Relaxed structures: MgCdSe2

In MgCdSe2, every Mg atom was replaced by Zn, Sn or Pb. Each began in the structure of MgCdSe2, and the atoms and the lattice relaxed within its symmetry.

MgCdSe2 (P-4m2), relaxed in rVV10+SOC (our DFT code):
{"group": "P-4m2", "cell": {"a": 4.32, "c": 12.147}, "sites": [["Cd", "2g", 0, 0.5, 0.6305], ["Mg", "2g", 0, 0.5, 0.1198], ["Se", "1a", 0, 0, 0], ["Se", "1d", 0, 0, 0.5], ["Se", "2f", 0.5, 0.5, 0.2381]]}

MgCdSe2 (P-4m2), relaxed in vdW-DF-C09 (SIESTA):
{"group": "P-4m2", "cell": {"a": 4.283, "c": 12.033}, "sites": [["Cd", "2g", 0, 0.5, 0.6286], ["Mg", "2g", 0, 0.5, 0.1216], ["Se", "1a", 0, 0, 0], ["Se", "1d", 0, 0, 0.5], ["Se", "2f", 0.5, 0.5, 0.2417]]}

ZnCdSe2 (P-4m2), relaxed in HSE06 (our DFT code):
{"group": "P-4m2", "cell": {"a": 4.171, "c": 11.937}, "sites": [["Cd", "2g", 0, 0.5, 0.6355], ["Se", "1a", 0, 0, 0], ["Se", "1d", 0, 0, 0.5], ["Se", "2f", 0.5, 0.5, 0.2284], ["Zn", "2g", 0, 0.5, 0.1145]]}

ZnCdSe2 (P-4m2), relaxed in PBEsol (GPAW):
{"group": "P-4m2", "cell": {"a": 4.12, "c": 11.807}, "sites": [["Cd", "2g", 0, 0.5, 0.6358], ["Se", "1a", 0, 0, 0], ["Se", "1d", 0, 0, 0.5], ["Se", "2f", 0.5, 0.5, 0.2277], ["Zn", "2g", 0, 0.5, 0.1143]]}

ZnCdSe2 (P-4m2), relaxed in r2SCAN (our DFT code):
{"group": "P-4m2", "cell": {"a": 4.149, "c": 11.921}, "sites": [["Cd", "2g", 0, 0.5, 0.6363], ["Se", "1a", 0, 0, 0], ["Se", "1d", 0, 0, 0.5], ["Se", "2f", 0.5, 0.5, 0.2268], ["Zn", "2g", 0, 0.5, 0.1138]]}

ZnCdSe2 (P-4m2), relaxed in rVV10+SOC (our DFT code):
{"group": "P-4m2", "cell": {"a": 4.206, "c": 12.074}, "sites": [["Cd", "2g", 0, 0.5, 0.6359], ["Se", "1a", 0, 0, 0], ["Se", "1d", 0, 0, 0.5], ["Se", "2f", 0.5, 0.5, 0.2275], ["Zn", "2g", 0, 0.5, 0.1142]]}

ZnCdSe2 (P-4m2), relaxed in vdW-DF-C09 (SIESTA):
{"group": "P-4m2", "cell": {"a": 4.162, "c": 11.877}, "sites": [["Cd", "2g", 0, 0.5, 0.6354], ["Se", "1a", 0, 0, 0], ["Se", "1d", 0, 0, 0.5], ["Se", "2f", 0.5, 0.5, 0.2286], ["Zn", "2g", 0, 0.5, 0.1149]]}

SnCdSe2 (P-4m2), unstable to distortion according to a learned potential, relaxed in HSE06 (our DFT code):
{"group": "P-4m2", "cell": {"a": 4.432, "c": 13.515}, "sites": [["Cd", "2g", 0, 0.5, 0.6102], ["Se", "1a", 0, 0, 0], ["Se", "1d", 0, 0, 0.5], ["Se", "2f", 0.5, 0.5, 0.2776], ["Sn", "2g", 0, 0.5, 0.1399]]}

SnCdSe2 (P-4m2), unstable to distortion according to a learned potential, relaxed in PBEsol (GPAW):
{"group": "P-4m2", "cell": {"a": 4.335, "c": 13.562}, "sites": [["Cd", "2g", 0, 0.5, 0.6104], ["Se", "1a", 0, 0, 0], ["Se", "1d", 0, 0, 0.5], ["Se", "2f", 0.5, 0.5, 0.2775], ["Sn", "2g", 0, 0.5, 0.1398]]}

SnCdSe2 (P-4m2), unstable to distortion according to a learned potential, relaxed in r2SCAN (our DFT code):
{"group": "P-4m2", "cell": {"a": 4.39, "c": 13.648}, "sites": [["Cd", "2g", 0, 0.5, 0.6103], ["Se", "1a", 0, 0, 0], ["Se", "1d", 0, 0, 0.5], ["Se", "2f", 0.5, 0.5, 0.2776], ["Sn", "2g", 0, 0.5, 0.1399]]}

SnCdSe2 (P-4m2), unstable to distortion according to a learned potential, relaxed in rVV10+SOC (our DFT code):
{"group": "P-4m2", "cell": {"a": 4.44, "c": 13.764}, "sites": [["Cd", "2g", 0, 0.5, 0.6108], ["Se", "1a", 0, 0, 0], ["Se", "1d", 0, 0, 0.5], ["Se", "2f", 0.5, 0.5, 0.2765], ["Sn", "2g", 0, 0.5, 0.1394]]}

SnCdSe2 (P-4m2), unstable to distortion according to a learned potential, relaxed in vdW-DF-C09 (SIESTA):
{"group": "P-4m2", "cell": {"a": 4.361, "c": 13.759}, "sites": [["Cd", "2g", 0, 0.5, 0.6097], ["Se", "1a", 0, 0, 0], ["Se", "1d", 0, 0, 0.5], ["Se", "2f", 0.5, 0.5, 0.2784], ["Sn", "2g", 0, 0.5, 0.1401]]}

PbCdSe2 (P-4m2), unstable to distortion according to a learned potential, relaxed in HSE06 (our DFT code):
{"group": "P-4m2", "cell": {"a": 4.509, "c": 13.424}, "sites": [["Cd", "2g", 0, 0.5, 0.6079], ["Pb", "2g", 0, 0.5, 0.1417], ["Se", "1a", 0, 0, 0], ["Se", "1d", 0, 0, 0.5], ["Se", "2f", 0.5, 0.5, 0.2829]]}

PbCdSe2 (P-4m2), unstable to distortion according to a learned potential, relaxed in PBEsol (GPAW):
{"group": "P-4m2", "cell": {"a": 4.433, "c": 13.379}, "sites": [["Cd", "2g", 0, 0.5, 0.6078], ["Pb", "2g", 0, 0.5, 0.1419], ["Se", "1a", 0, 0, 0], ["Se", "1d", 0, 0, 0.5], ["Se", "2f", 0.5, 0.5, 0.2834]]}

PbCdSe2 (P-4m2), unstable to distortion according to a learned potential, relaxed in r2SCAN (our DFT code):
{"group": "P-4m2", "cell": {"a": 4.487, "c": 13.47}, "sites": [["Cd", "2g", 0, 0.5, 0.6077], ["Pb", "2g", 0, 0.5, 0.1419], ["Se", "1a", 0, 0, 0], ["Se", "1d", 0, 0, 0.5], ["Se", "2f", 0.5, 0.5, 0.2835]]}

PbCdSe2 (P-4m2), unstable to distortion according to a learned potential, relaxed in rVV10+SOC (our DFT code):
{"group": "P-4m2", "cell": {"a": 4.513, "c": 13.681}, "sites": [["Cd", "2g", 0, 0.5, 0.6084], ["Pb", "2g", 0, 0.5, 0.1414], ["Se", "1a", 0, 0, 0], ["Se", "1d", 0, 0, 0.5], ["Se", "2f", 0.5, 0.5, 0.2822]]}

PbCdSe2 (P-4m2), unstable to distortion according to a learned potential, relaxed in vdW-DF-C09 (SIESTA):
{"group": "P-4m2", "cell": {"a": 4.466, "c": 13.491}, "sites": [["Cd", "2g", 0, 0.5, 0.6071], ["Pb", "2g", 0, 0.5, 0.1424], ["Se", "1a", 0, 0, 0], ["Se", "1d", 0, 0, 0.5], ["Se", "2f", 0.5, 0.5, 0.2842]]}
